Relaxed structures: Ta

A uniaxial stress strained pure Ta along [110]. Positive strain is tensile. The atoms and the rest of the lattice relaxed, so that the only stress is the imposed one.

Ta (Im-3m), +0.8% uniaxial strain along [110], relaxed in r2SCAN (VASP):
{"group": "Fmmm", "cell": {"a": 3.298, "b": 4.668, "c": 4.716}, "sites": [["Ta", "4a", 0, 0, 0]]}

Ta (Im-3m), +0.8% uniaxial strain along [110], relaxed in PBE (VASP):
{"group": "Fmmm", "cell": {"a": 3.308, "b": 4.683, "c": 4.731}, "sites": [["Ta", "4a", 0, 0, 0]]}

Ta (Im-3m), +0.8% uniaxial strain along [110], relaxed in BLYP (SIESTA):
{"group": "Fmmm", "cell": {"a": 3.34, "b": 4.722, "c": 4.773}, "sites": [["Ta", "4a", 0, 0, 0]]}

Ta (Im-3m), +1.6% uniaxial strain along [110], relaxed in r2SCAN (VASP):
{"group": "Fmmm", "cell": {"a": 3.289, "b": 4.657, "c": 4.753}, "sites": [["Ta", "4a", 0, 0, 0]]}

Ta (Im-3m), +1.6% uniaxial strain along [110], relaxed in PBE (VASP):
{"group": "Fmmm", "cell": {"a": 3.297, "b": 4.676, "c": 4.768}, "sites": [["Ta", "4a", 0, 0, 0]]}

Ta (Im-3m), +1.6% uniaxial strain along [110], relaxed in BLYP (SIESTA):
{"group": "Fmmm", "cell": {"a": 3.331, "b": 4.708, "c": 4.811}, "sites": [["Ta", "4a", 0, 0, 0]]}

Ta (Im-3m), +2.4% uniaxial strain along [110], relaxed in r2SCAN (VASP):
{"group": "Fmmm", "cell": {"a": 3.282, "b": 4.645, "c": 4.791}, "sites": [["Ta", "4a", 0, 0, 0]]}

Ta (Im-3m), +2.4% uniaxial strain along [110], relaxed in PBE (VASP):
{"group": "Fmmm", "cell": {"a": 3.287, "b": 4.666, "c": 4.806}, "sites": [["Ta", "4a", 0, 0, 0]]}

Ta (Im-3m), +2.4% uniaxial strain along [110], relaxed in BLYP (SIESTA):
{"group": "Fmmm", "cell": {"a": 3.321, "b": 4.695, "c": 4.849}, "sites": [["Ta", "4a", 0, 0, 0]]}

Ta (Im-3m), +2.4% uniaxial strain along [110], other dimensions held, relaxed in r2SCAN (VASP):
{"group": "Fmmm", "cell": {"a": 3.308, "b": 4.678, "c": 4.791}, "sites": [["Ta", "4a", 0, 0, 0]]}

Ta (Im-3m), +2.4% uniaxial strain along [110], other dimensions held, relaxed in PBE (VASP):
{"group": "Fmmm", "cell": {"a": 3.319, "b": 4.693, "c": 4.806}, "sites": [["Ta", "4a", 0, 0, 0]]}

Ta (Im-3m), +2.4% uniaxial strain along [110], other dimensions held, relaxed in BLYP (SIESTA):
{"group": "Fmmm", "cell": {"a": 3.349, "b": 4.736, "c": 4.849}, "sites": [["Ta", "4a", 0, 0, 0]]}
